Relaxed structures: Sn2Ge3Se5

In Sn2Ge3Se5, every Sn atom was replaced by Cu, Pt or Pb. Each began in the structure of Sn2Ge3Se5, and the atoms and the lattice relaxed within its symmetry.

Sn2Ge3Se5 (R-3m), unstable to distortion according to a learned potential, relaxed in r2SCAN:
{"group": "R-3m", "cell": {"a": 4.081, "c": 50.225}, "sites": [["Ge", "3a", 0, 0, 0], ["Ge", "6c", 0, 0, 0.1981], ["Se", "3b", 0, 0, 0.5], ["Se", "6c", 0, 0, 0.1037], ["Se", "6c", 0, 0, 0.3019], ["Sn", "6c", 0, 0, 0.4009]]}

Sn2Ge3Se5 (R-3m), unstable to distortion according to a learned potential, relaxed in PBEsol:
{"group": "R-3m", "cell": {"a": 4.035, "c": 49.714}, "sites": [["Ge", "3a", 0, 0, 0], ["Ge", "6c", 0, 0, 0.198], ["Se", "3b", 0, 0, 0.5], ["Se", "6c", 0, 0, 0.104], ["Se", "6c", 0, 0, 0.302], ["Sn", "6c", 0, 0, 0.401]]}

Sn2Ge3Se5 (R-3m), unstable to distortion according to a learned potential, relaxed in r2SCAN+rVV10:
{"group": "R-3m", "cell": {"a": 4.06, "c": 49.97}, "sites": [["Ge", "3a", 0, 0, 0], ["Ge", "6c", 0, 0, 0.198], ["Se", "3b", 0, 0, 0.5], ["Se", "6c", 0, 0, 0.1037], ["Se", "6c", 0, 0, 0.3019], ["Sn", "6c", 0, 0, 0.4009]]}

Cu2Ge3Se5 (R-3m), unstable to distortion according to a learned potential, relaxed in PBEsol:
{"group": "R-3m", "cell": {"a": 3.769, "c": 45.744}, "sites": [["Cu", "6c", 0, 0, 0.398], ["Ge", "3a", 0, 0, 0], ["Ge", "6c", 0, 0, 0.2034], ["Se", "3b", 0, 0, 0.5], ["Se", "6c", 0, 0, 0.0953], ["Se", "6c", 0, 0, 0.2982]]}

Pt2Ge3Se5 (R-3m), unstable to distortion according to a learned potential, relaxed in PBEsol:
{"group": "R-3m", "cell": {"a": 3.851, "c": 45.412}, "sites": [["Ge", "3a", 0, 0, 0], ["Ge", "6c", 0, 0, 0.2024], ["Pt", "6c", 0, 0, 0.3989], ["Se", "3b", 0, 0, 0.5], ["Se", "6c", 0, 0, 0.0948], ["Se", "6c", 0, 0, 0.2975]]}

Pb2Ge3Se5 (R-3m), unstable to distortion according to a learned potential, relaxed in PBEsol:
{"group": "R-3m", "cell": {"a": 4.066, "c": 50.521}, "sites": [["Ge", "3a", 0, 0, 0], ["Ge", "6c", 0, 0, 0.1972], ["Pb", "6c", 0, 0, 0.4013], ["Se", "3b", 0, 0, 0.5], ["Se", "6c", 0, 0, 0.1058], ["Se", "6c", 0, 0, 0.3031]]}

Pb2Ge3Se5 (R-3m), unstable to distortion according to a learned potential, relaxed in r2SCAN+rVV10:
{"group": "R-3m", "cell": {"a": 4.094, "c": 50.811}, "sites": [["Ge", "3a", 0, 0, 0], ["Ge", "6c", 0, 0, 0.1973], ["Pb", "6c", 0, 0, 0.4013], ["Se", "3b", 0, 0, 0.5], ["Se", "6c", 0, 0, 0.1055], ["Se", "6c", 0, 0, 0.303]]}
